Computed properties of SnSbO4 (I-4m2)

SnSbO4 was built from SnBiO4 (I-4m2) by replacing Bi by Sb.

Structure relaxed by r2SCAN in the program VASP. Relaxed separately: the machine-learned potential MACE-MPA-0.

Computing times, on virtual CPUs of a shared Intel Xeon server
Method | k-points | One run
r2SCAN (VASP) | 9×9×9 | not given
r2SCAN (GPAW) | 9×9×9 | 5 min on 8 CPUs
LAK (VASP) | 9×9×9 | not given
MACE-MPA-0 | n/a | under 1 s on 1 CPU
One run is the wall time to compute the 6-atom cell from scratch, at fixed geometry with those k-points, plus any analysis of its bands, orbitals and charges, which differs between methods.

A machine-learned potential finds that this structure, once disturbed, distorts and gains at least 8 meV per atom. The density of states is a broadened average over interpolated bands, and can be 20% or more from the value at the Fermi level itself.

data_SnSbO4
_symmetry_space_group_name_H-M 'I-4m2'
_symmetry_Int_Tables_number 119
_cell_length_a 4.06
_cell_length_b 4.06
_cell_length_c 10.494
_cell_angle_alpha 90
_cell_angle_beta 90
_cell_angle_gamma 90
loop_
_atom_site_label
_atom_site_fract_x
_atom_site_fract_y
_atom_site_fract_z
O1 0.5 0 0.0486
O2 0 0 0.2046
Sn1 0.5 0 0.25
Sb1 0 0 0

At 0 K, MACE-MPA-0 finds no imaginary vibration in a supercell of 48 atoms.

Method | Formation energy (eV/atom) | Volume per atom (Å³) | Bulk modulus (GPa) | Density of states at E_F (states/eV per atom)
r2SCAN | −1.535 | 14.41 | n/a | 0.18
MACE-MPA-0 | −1.553 | 14.93 | 126 | n/a

It has no band gap in r2SCAN, and the states at the Fermi level are mainly O p and Sb s.